Crystal record: AuAgPb6 (R-3m)

AuAgPb6 was built from AuAgTl6 (R-3m; itself made from AgGa3 by substitution) by replacing Tl by Hg, then replacing Hg by In, then replacing In by Pb.

How was it computed?
We optimised the atoms and lattice with plane-wave PBE in VASP, keeping the symmetry. For comparison we relaxed it with the machine-learned potential PET-OMat-S.

Computing times, on virtual CPUs of a shared server
Method | k-points | One run
PBE (VASP) | 9×9×9 | 2.8 min on 4 CPUs
LAK (VASP) | 9×9×9 | 5.5 min on 12 CPUs
PET-OMat-S | n/a | under 1 s on 1 CPU
One run is the wall time to compute the 8-atom cell from scratch, at fixed geometry with those k-points, plus any analysis of its bands, orbitals and charges, which differs between methods.

A machine-learned potential finds that this structure, once disturbed, distorts and gains at least 47 meV per atom. The density of states is a broadened average over interpolated bands, and can be 20% or more from the value at the Fermi level itself.

What does the calculation predict?
Property | Method and value
Formation energy (eV/atom) | PBE gives 0.075, PET-OMat-S gives 0.060
Volume per atom (Å³) | PBE gives 28.90, PET-OMat-S gives 28.50
Density of states at E_F (states/eV per atom) | PBE gives 0.45

It has no band gap in PBE.

What is known of its stability?
At 0 K, PET-OMat-S finds almost no stiffness against one strain. In PBE it is unstable against its elements.

Where are the atoms?
The crystal is trigonal (R-3m). Its primitive cell in JSON:
{"lattice_angstrom": [[2.584, 4.4756, 0.0], [-2.584, 4.4756, 0.0], [0.0, -2.9837, 9.9969]], "species": ["Ag", "Au", "Pb", "Pb", "Pb", "Pb", "Pb", "Pb"], "fractional": [[0.0, 0.0, 0.0], [0.5, 0.5, 0.5], [0.3678, 0.3678, 0.1034], [0.1335, 0.1335, 0.4004], [0.7484, 0.7484, 0.2452], [0.8665, 0.8665, 0.5996], [0.6322, 0.6322, 0.8966], [0.2516, 0.2516, 0.7548]]}